Relaxed structures: ZrTi2Ga4

One point defect at a time was put into ZrTi2Ga4: Ti vacancy; Ga vacancy. The perfect cell has 28 atoms. Its lattice was held, and the atoms relaxed.

ZrTi2Ga4 (I4/mmm), relaxed in r2SCAN:
{"group": "I4/mmm", "cell": {"a": 6.525, "c": 5.438}, "sites": [["Ga", "8h", 0.195, 0.195, 0.5], ["Ti", "4d", 0, 0.5, 0.25], ["Zr", "2a", 0, 0, 0]]}

A neutral Ti vacancy in ZrTi2Ga4 (I4/mmm), 28-atom cell, relaxed in r2SCAN:
{"group": "I-42m", "cell": {"a": 9.227, "c": 10.876}, "sites": [["Ga", "16j", 0.0514, 0.2453, 0.6199], ["Ga", "16j", 0.0573, 0.2513, 0.1256], ["Ti", "2a", 0, 0, 0], ["Ti", "4c", 0, 0.5, 0], ["Ti", "4d", 0, 0.5, 0.25], ["Ti", "4e", 0, 0, 0.2547], ["Zr", "8i", 0.2465, 0.2465, 0.871]]}

A neutral Ti vacancy in ZrTi2Ga4 (I4/mmm), 28-atom cell, relaxed in PBEsol:
{"group": "I-42m", "cell": {"a": 9.182, "c": 10.757}, "sites": [["Ga", "16j", 0.05, 0.2447, 0.6198], ["Ga", "16j", 0.0572, 0.2515, 0.1253], ["Ti", "2a", 0, 0, 0], ["Ti", "4c", 0, 0.5, 0], ["Ti", "4d", 0, 0.5, 0.25], ["Ti", "4e", 0, 0, 0.2533], ["Zr", "8i", 0.2456, 0.2456, 0.87]]}

A neutral Ga vacancy in ZrTi2Ga4 (I4/mmm), 28-atom cell, relaxed in r2SCAN:
{"group": "Imm2", "cell": {"a": 9.227, "b": 10.876, "c": 9.227}, "sites": [["Ga", "2a", 0, 0, 0.3051], ["Ga", "2b", 0, 0.5, 0.2996], ["Ga", "2b", 0, 0.5, 0.6909], ["Ga", "4c", 0.1897, 0, 0.5053], ["Ga", "4c", 0.1957, 0.5, 0.4978], ["Ga", "4d", 0, 0.2437, 0.8064], ["Ga", "4d", 0, 0.2556, 0.1964], ["Ga", "8e", 0.1953, 0.2552, 0.0009], ["Ti", "8e", 0.2437, 0.1239, 0.7519], ["Ti", "8e", 0.2498, 0.1249, 0.2489], ["Zr", "2a", 0, 0, 0.9949], ["Zr", "2b", 0, 0.5, 0.9929], ["Zr", "4d", 0, 0.2512, 0.5013]]}

A neutral Ga vacancy in ZrTi2Ga4 (I4/mmm), 28-atom cell, relaxed in PBEsol:
{"group": "Imm2", "cell": {"a": 9.182, "b": 10.757, "c": 9.182}, "sites": [["Ga", "2a", 0, 0, 0.3016], ["Ga", "2b", 0, 0.5, 0.2996], ["Ga", "2b", 0, 0.5, 0.6927], ["Ga", "4c", 0.189, 0, 0.5046], ["Ga", "4c", 0.1961, 0.5, 0.4983], ["Ga", "4d", 0, 0.2462, 0.806], ["Ga", "4d", 0, 0.2567, 0.1975], ["Ga", "8e", 0.196, 0.2543, 0.0011], ["Ti", "8e", 0.2427, 0.1237, 0.7517], ["Ti", "8e", 0.2494, 0.1253, 0.2492], ["Zr", "2a", 0, 0, 0.9923], ["Zr", "2b", 0, 0.5, 0.9938], ["Zr", "4d", 0, 0.249, 0.5018]]}
